Tetragonal Pt2AgZn2 from first principles

The starting structure is a calculated one from the Alexandria database (agm003028292).

How was it computed?
Structure relaxed by r2SCAN in our DFT code. Relaxed separately: PBEsol (our DFT code) and the machine-learned potential PET-MAD-S 1.6.

Computing times, on virtual CPUs of a shared AMD EPYC server
Method | k-points | One run
r2SCAN (our DFT code) | 5×5×12 | 54 s on 1 CPU
r2SCAN (VASP) | 5×5×12 | not given
PBEsol (our DFT code) | 5×5×12 | 34 s on 1 CPU
r2SCAN+SOC (our DFT code) | 5×5×12 | 63 s on 2 CPUs
HSE06 (our DFT code) | 5×5×11 | 49 s on 8 CPUs
HSEsol (our DFT code) | 5×5×11 | 51 s on 8 CPUs
PET-MAD-S 1.6 | n/a | under 1 s on 1 CPU
One run is the wall time to compute the 10-atom cell from scratch, at fixed geometry with those k-points, plus any analysis of its bands, orbitals and charges, which differs between methods.

The density of states is a broadened average over interpolated bands, and can be 20% or more from the value at the Fermi level itself.

Where are the atoms?
The crystal is tetragonal (P4/mbm). Its primitive cell in extended XYZ format, in Å:
10
Lattice="7.3939 0 0 0 7.3939 0 0 0 2.8357" pbc="T T T"
Zn 2.522 6.219 1.418
Zn 4.872 1.175 1.418
Zn 1.175 2.522 1.418
Zn 6.219 4.872 1.418
Ag 0 0 0
Ag 3.697 3.697 0
Pt 1.028 4.725 0
Pt 6.366 2.669 0
Pt 2.669 1.028 0
Pt 4.725 6.366 0

What does the calculation predict?
Property | Method and value
Formation energy (eV/atom) | r2SCAN gives −0.421, PBEsol gives −0.350, PET-MAD-S 1.6 gives −0.419
Volume per atom (Å³) | r2SCAN gives 15.50, PBEsol gives 15.21, PET-MAD-S 1.6 gives 15.54
Bulk modulus (GPa) | PBEsol gives 167
Density of states at E_F (states/eV per atom) | r2SCAN gives 0.24, PBEsol gives 0.27
Highest phonon at Γ (cm⁻¹) | PBEsol gives 256, PET-MAD-S 1.6 gives 244

It has no band gap in r2SCAN. It has none in HSE06 or HSEsol either.

What is known of its stability?
At 0 K, PET-MAD-S 1.6 finds almost no stiffness against one strain.